Relaxed structures: CaZn2P2

One point defect at a time was put into CaZn2P2: Zn vacancy; Ca-on-Zn antisite; H interstitial. The perfect cell has 30 atoms. Its lattice was held, and the atoms relaxed.

A neutral Zn vacancy in CaZn2P2 (P-3m1), 30-atom cell, relaxed in PBEsol (GPAW):
{"group": "P31m", "cell": {"a": 6.903, "c": 13.47}, "sites": [["Ca", "3c", 0, 0.3289, 0.5044], ["Ca", "3c", 0, 0.3331, 0.9978], ["P", "1a", 0, 0, 0.3688], ["P", "1a", 0, 0, 0.8721], ["P", "2b", "1/3", "2/3", 0.3709], ["P", "2b", "1/3", "2/3", 0.8665], ["P", "3c", 0, 0.6661, 0.1318], ["P", "3c", 0, 0.6682, 0.6331], ["Zn", "1a", 0, 0, 0.1835], ["Zn", "2b", "1/3", "2/3", 0.1847], ["Zn", "2b", "1/3", "2/3", 0.6813], ["Zn", "3c", 0, 0.6656, 0.3175], ["Zn", "3c", 0, 0.6788, 0.8106]]}

A neutral Ca-on-Zn antisite in CaZn2P2 (P-3m1), 30-atom cell, relaxed in PBEsol (GPAW):
{"group": "P31m", "cell": {"a": 6.903, "c": 13.47}, "sites": [["Ca", "1a", 0, 0, 0.6851], ["Ca", "3c", 0, 0.3317, 0.4956], ["Ca", "3c", 0, 0.3353, 0.0024], ["P", "1a", 0, 0, 0.3678], ["P", "1a", 0, 0, 0.8792], ["P", "2b", "1/3", "2/3", 0.3678], ["P", "2b", "1/3", "2/3", 0.8719], ["P", "3c", 0, 0.64, 0.6272], ["P", "3c", 0, 0.6668, 0.1314], ["Zn", "1a", 0, 0, 0.1822], ["Zn", "2b", "1/3", "2/3", 0.1836], ["Zn", "2b", "1/3", "2/3", 0.6843], ["Zn", "3c", 0, 0.6594, 0.8184], ["Zn", "3c", 0, 0.6664, 0.3153]]}

A neutral H interstitial in CaZn2P2 (P-3m1), 30-atom cell, spin-polarized, relaxed in PBEsol (GPAW):
31
Lattice="5.9784 3.4517 0 5.9784 -3.4517 0 0 0 -13.4705" pbc="T T T"
P 5.973 -1.177 -11.744
P 3.964 2.27 -11.662
P 7.962 2.282 -11.744
Zn 3.977 -2.284 -11.06
Zn 6.005 1.107 -11.06
Zn 1.971 1.119 -10.998
Zn 5.934 -1.083 -9.272
Zn 8.024 2.2 -9.272
Zn 4.44 2.545 -9.336
P 4.031 -2.237 -8.494
P 1.761 0.998 -8.545
P 6.073 1.13 -8.494
H 3.088 1.764 -8.293
Ca 3.984 0.011 -6.756
Ca 7.996 -0.034 -6.756
Ca 5.934 3.407 -6.665
P 5.966 -1.168 -4.98
P 3.962 2.269 -4.964
P 7.966 2.271 -4.98
Zn 1.969 1.118 -4.277
Zn 5.973 1.125 -4.276
Zn 9.955 1.131 -4.276
Zn 5.969 -1.172 -2.486
Zn 3.972 2.274 -2.476
Zn 7.964 2.276 -2.486
P 1.98 1.124 -1.768
P 5.969 1.128 -1.774
P 9.956 1.126 -1.774
Ca 3.979 -0.021 -0.023
Ca 7.966 -0.023 -0.023
Ca 5.965 3.425 -0.018
